Relaxed structures: MnFeAs

In MnFeAs, every As atom was replaced by P, Sb or Bi. Each began in the structure of MnFeAs, and the atoms and the lattice relaxed within its symmetry.

MnFeAs (P-62m), spin-polarized, relaxed in LDA (CP2K):
{"group": "P-62m", "cell": {"a": 6.171, "c": 3.305}, "sites": [["As", "1b", 0, 0, 0.5], ["As", "2c", "1/3", "2/3", 0], ["Fe", "3f", 0, 0.2574, 0], ["Mn", "3g", 0, 0.5981, 0.5]]}

MnFeP (P-62m), spin-polarized, relaxed in LDA (CP2K):
{"group": "P-62m", "cell": {"a": 5.896, "c": 3.235}, "sites": [["Fe", "3f", 0, 0.2544, 0], ["Mn", "3g", 0, 0.596, 0.5], ["P", "1b", 0, 0, 0.5], ["P", "2c", "1/3", "2/3", 0]]}

MnFeSb (P-62m), spin-polarized, unstable to distortion according to a learned potential, relaxed in PBEsol (VASP):
{"group": "P-62m", "cell": {"a": 6.755, "c": 3.416}, "sites": [["Fe", "3f", 0, 0.267, 0], ["Mn", "3g", 0, 0.605, 0.5], ["Sb", "1b", 0, 0, 0.5], ["Sb", "2c", "1/3", "2/3", 0]]}

MnFeSb (P-62m), spin-polarized, unstable to distortion according to a learned potential, relaxed in LDA (CP2K):
{"group": "P-62m", "cell": {"a": 6.704, "c": 3.401}, "sites": [["Fe", "3f", 0, 0.2664, 0], ["Mn", "3g", 0, 0.6051, 0.5], ["Sb", "1b", 0, 0, 0.5], ["Sb", "2c", "1/3", "2/3", 0]]}

MnFeBi (P-62m), spin-polarized, unstable to distortion according to a learned potential, relaxed in PBEsol (VASP):
{"group": "P-62m", "cell": {"a": 7.131, "c": 3.365}, "sites": [["Bi", "1b", 0, 0, 0.5], ["Bi", "2c", "1/3", "2/3", 0], ["Fe", "3f", 0, 0.2771, 0], ["Mn", "3g", 0, 0.6142, 0.5]]}

MnFeSb (P-62m), held on the lattice of MnFeAs, spin-polarized, relaxed in r2SCAN (VASP):
{"group": "P-62m", "cell": {"a": 6.393, "c": 3.332}, "sites": [["Fe", "3f", 0, 0.264, 0], ["Mn", "3g", 0, 0.5993, 0.5], ["Sb", "1b", 0, 0, 0.5], ["Sb", "2c", "1/3", "2/3", 0]]}

MnFeSb (P-62m), held on the lattice of MnFeAs, spin-polarized, relaxed in PBEsol (VASP):
{"group": "P-62m", "cell": {"a": 6.208, "c": 3.361}, "sites": [["Fe", "3f", 0, 0.2574, 0], ["Mn", "3g", 0, 0.5945, 0.5], ["Sb", "1b", 0, 0, 0.5], ["Sb", "2c", "1/3", "2/3", 0]]}

MnFeSb (P-62m), held on the lattice of MnFeAs, spin-polarized, relaxed in LDA (CP2K):
{"group": "P-62m", "cell": {"a": 6.163, "c": 3.313}, "sites": [["Fe", "3f", 0, 0.2588, 0], ["Mn", "3g", 0, 0.5963, 0.5], ["Sb", "1b", 0, 0, 0.5], ["Sb", "2c", "1/3", "2/3", 0]]}
